Monoclinic Li2BiNbO6 from first principles

Li2BiNbO6 was modelled from Li2TaNbO6 (C2; itself made from LiNbO3 by substitution) by rearranging the Nb and Ta atoms into a pattern of space group C2/m, then replacing Ta by Bi.

Structure relaxed by PBEsol in the program VASP. Also run on that structure: the hybrid HSE06 (VASP). Relaxed separately: the machine-learned potential SevenNet-0.

Computing times, on virtual CPUs of a shared server
Method | k-points | One run
PBEsol (VASP) | 5×5×2 | 5 min on 2 CPUs
HSE06 (VASP) | 3×3×1 | 5.4 min on 4 CPUs
SevenNet-0 | n/a | under 1 s on 1 CPU
One run is the wall time to compute the 20-atom cell from scratch, at fixed geometry with those k-points, plus any analysis of its bands, orbitals and charges, which differs between methods.

A machine-learned potential finds that this structure, once disturbed, distorts and gains at least 9 meV per atom. Spin-orbit coupling is left out of the properties listed below, though the crystal holds Bi.

data_Li2BiNbO6
_symmetry_space_group_name_H-M 'C2/m'
_symmetry_Int_Tables_number 12
_cell_length_a 5.156
_cell_length_b 9.849
_cell_length_c 10.287
_cell_angle_alpha 90
_cell_angle_beta 102.19
_cell_angle_gamma 90
loop_
_atom_site_label
_atom_site_fract_x
_atom_site_fract_y
_atom_site_fract_z
Li1 0.0164 0.3362 0.2442
O1 0.2095 0 0.6152
O2 0.1958 0 0.0952
O3 0.2612 0.2002 0.3736
O4 0.2701 0.2864 0.1167
Nb1 0 0.1557 0
Bi1 0 0.1575 0.5

Method | Band gap (eV) | Formation energy (eV/atom) | Volume per atom (Å³) | Harmonic-mean electron mass (m_e)
PBEsol | 1.79 | −1.931 | 12.76 | 0.673
HSE06 | 3.09 | n/a | n/a | n/a
SevenNet-0 | n/a | −1.831 | 13.31 | n/a

In PBEsol the gap is nearly direct in this ordered cell; the valence edge is mainly O p; the conduction edge is mainly O p and Bi s. mBJ in the program VASP has no result, as it failed a test of convergence.

At 0 K, SevenNet-0 finds a vibration that is very soft or unstable.